Computed properties of TaW3N4 (Pmm2)

TaW3N4 was derived from TaNb3N4 (Pmm2; itself made from NbN by substitution) by replacing Nb by W.

Method
PBEsol: plane-wave DFT (VASP), gave the structure
SevenNet-0: machine-learned potential, relaxed for itself

Computing times, on virtual CPUs of a shared server
Method | k-points | One run
PBEsol (VASP) | 13×7×8 | 89 s on 2 CPUs
rSCAN (VASP) | 13×7×8 | 3.4 min on 2 CPUs
SevenNet-0 | n/a | under 1 s on 1 CPU
One run is the wall time to compute the 8-atom cell from scratch, at fixed geometry with those k-points, plus any analysis of its bands, orbitals and charges, which differs between methods.

The density of states is a broadened average over interpolated bands, and can be 20% or more from the value at the Fermi level itself.

Structure
The crystal is orthorhombic (Pmm2). Its primitive cell in JSON:
{"lattice_angstrom": [[2.8697, 0.0, 0.0], [0.0, 5.7461, 0.0], [0.0, 0.0, 4.964]], "species": ["N", "N", "N", "N", "W", "W", "W", "Ta"], "fractional": [[0.0, 0.7506, 0.6686], [0.0, 0.2494, 0.6686], [0.5, 0.7489, 0.1657], [0.5, 0.2511, 0.1657], [0.5, 0.0, 0.8317], [0.5, 0.5, 0.8265], [0.0, 0.5, 0.3391], [0.0, 0.0, 0.334]]}

Stability
At 0 K, SevenNet-0 finds it unstable, with imaginary vibration at the zone centre (down to 33i cm⁻¹).

Properties
Property | PBEsol | SevenNet-0
Formation energy (eV/atom) | −0.562 | −0.390
Volume per atom (Å³) | 10.23 | 10.49
Density of states at E_F (states/eV per atom) | 0.43 | n/a

It has no band gap in PBEsol, and the states at the Fermi level are mainly W d. Local-orbital PBEsol in the program SIESTA disagrees on the formation energy, giving −0.769 eV/atom.